Relaxed structures: LiYS2

One point defect at a time was put into LiYS2: Y vacancy; Li-on-Y antisite. The perfect cell has 32 atoms. Its lattice was held, and the atoms relaxed.

LiYS2 (I41/amd), relaxed in r2SCAN:
{"group": "I4_1/amd", "origin": 2, "cell": {"a": 5.43, "c": 11.185}, "sites": [["Li", "4b", 0, 0.25, 0.375], ["S", "8e", 0, 0.25, 0.1187], ["Y", "4a", 0, 0.25, 0.875]]}

LiYS2 (I41/amd), relaxed in r2SCAN+D3(BJ):
{"group": "I4_1/amd", "origin": 2, "cell": {"a": 5.407, "c": 11.035}, "sites": [["Li", "4b", 0, 0.25, 0.375], ["S", "8e", 0, 0.25, 0.1209], ["Y", "4a", 0, 0.25, 0.875]]}

A neutral Y vacancy in LiYS2 (I41/amd), 32-atom cell, spin-polarized, relaxed in r2SCAN:
{"group": "I-42m", "cell": {"a": 7.679, "c": 22.369}, "sites": [["Li", "4c", 0, 0.5, 0], ["Li", "4e", 0, 0, 0.2628], ["Li", "8i", 0.2466, 0.2466, 0.8873], ["S", "4e", 0, 0, 0.1209], ["S", "4e", 0, 0, 0.3778], ["S", "8h", 0, 0.5, 0.1277], ["S", "8i", 0.2351, 0.2351, 0.2429], ["S", "8i", 0.2492, 0.2492, 0.5009], ["Y", "2b", 0, 0, 0.5], ["Y", "4d", 0, 0.5, 0.25], ["Y", "8i", 0.2486, 0.2486, 0.1203]]}

A neutral Y vacancy in LiYS2 (I41/amd), 32-atom cell, spin-polarized, relaxed in PBEsol (doubtful):
{"group": "I-42m", "cell": {"a": 7.608, "c": 21.94}, "sites": [["Li", "4c", 0, 0.5, 0], ["Li", "4e", 0, 0, 0.2515], ["Li", "8i", 0.2447, 0.2447, 0.8816], ["S", "4e", 0, 0, 0.1293], ["S", "4e", 0, 0, 0.3768], ["S", "8h", 0, 0.5, 0.1265], ["S", "8i", 0.2487, 0.2487, 0.7463], ["S", "8i", 0.2493, 0.2493, 0.4996], ["Y", "2b", 0, 0, 0.5], ["Y", "4d", 0, 0.5, 0.25], ["Y", "8i", 0.245, 0.245, 0.1211]]}

A neutral Y vacancy in LiYS2 (I41/amd), 32-atom cell, spin-polarized, relaxed in r2SCAN+D3(BJ):
{"group": "I-42m", "cell": {"a": 7.647, "c": 22.071}, "sites": [["Li", "4c", 0, 0.5, 0], ["Li", "4e", 0, 0, 0.2611], ["Li", "8i", 0.247, 0.247, 0.8847], ["S", "4e", 0, 0, 0.1224], ["S", "4e", 0, 0, 0.3768], ["S", "8h", 0, 0.5, 0.1268], ["S", "8i", 0.2371, 0.2371, 0.2444], ["S", "8i", 0.25, 0.25, 0.4997], ["Y", "2b", 0, 0, 0.5], ["Y", "4d", 0, 0.5, 0.25], ["Y", "8i", 0.2482, 0.2482, 0.1202]]}

A neutral Li-on-Y antisite in LiYS2 (I41/amd), 32-atom cell, spin-polarized, relaxed in r2SCAN:
{"group": "I-42m", "cell": {"a": 7.679, "c": 22.369}, "sites": [["Li", "2a", 0, 0, 0], ["Li", "4c", 0, 0.5, 0], ["Li", "4e", 0, 0, 0.2443], ["Li", "8i", 0.2456, 0.2456, 0.8848], ["S", "4e", 0, 0, 0.1229], ["S", "4e", 0, 0, 0.3783], ["S", "8h", 0, 0.5, 0.1273], ["S", "8i", 0.2495, 0.2495, 0.0011], ["S", "8i", 0.2496, 0.2496, 0.745], ["Y", "2b", 0, 0, 0.5], ["Y", "4d", 0, 0.5, 0.25], ["Y", "8i", 0.2463, 0.2463, 0.1218]]}

A neutral Li-on-Y antisite in LiYS2 (I41/amd), 32-atom cell, spin-polarized, relaxed in PBEsol:
{"group": "I-42m", "cell": {"a": 7.608, "c": 21.94}, "sites": [["Li", "2a", 0, 0, 0], ["Li", "4c", 0, 0.5, 0], ["Li", "4e", 0, 0, 0.2466], ["Li", "8i", 0.247, 0.247, 0.8813], ["S", "4e", 0, 0, 0.1233], ["S", "4e", 0, 0, 0.3767], ["S", "8h", 0, 0.5, 0.1265], ["S", "8i", 0.2493, 0.2493, 0.0001], ["S", "8i", 0.2495, 0.2495, 0.7465], ["Y", "2b", 0, 0, 0.5], ["Y", "4d", 0, 0.5, 0.25], ["Y", "8i", 0.246, 0.246, 0.1217]]}

A neutral Li-on-Y antisite in LiYS2 (I41/amd), 32-atom cell, spin-polarized, relaxed in r2SCAN+D3(BJ):
{"group": "I-42m", "cell": {"a": 7.647, "c": 22.071}, "sites": [["Li", "2a", 0, 0, 0], ["Li", "4c", 0, 0.5, 0], ["Li", "4e", 0, 0, 0.2481], ["Li", "8i", 0.2448, 0.2448, 0.8819], ["S", "4e", 0, 0, 0.1233], ["S", "4e", 0, 0, 0.3769], ["S", "8h", 0, 0.5, 0.1265], ["S", "8i", 0.2492, 0.2492, 0.0001], ["S", "8i", 0.2499, 0.2499, 0.7464], ["Y", "2b", 0, 0, 0.5], ["Y", "4d", 0, 0.5, 0.25], ["Y", "8i", 0.246, 0.246, 0.1218]]}
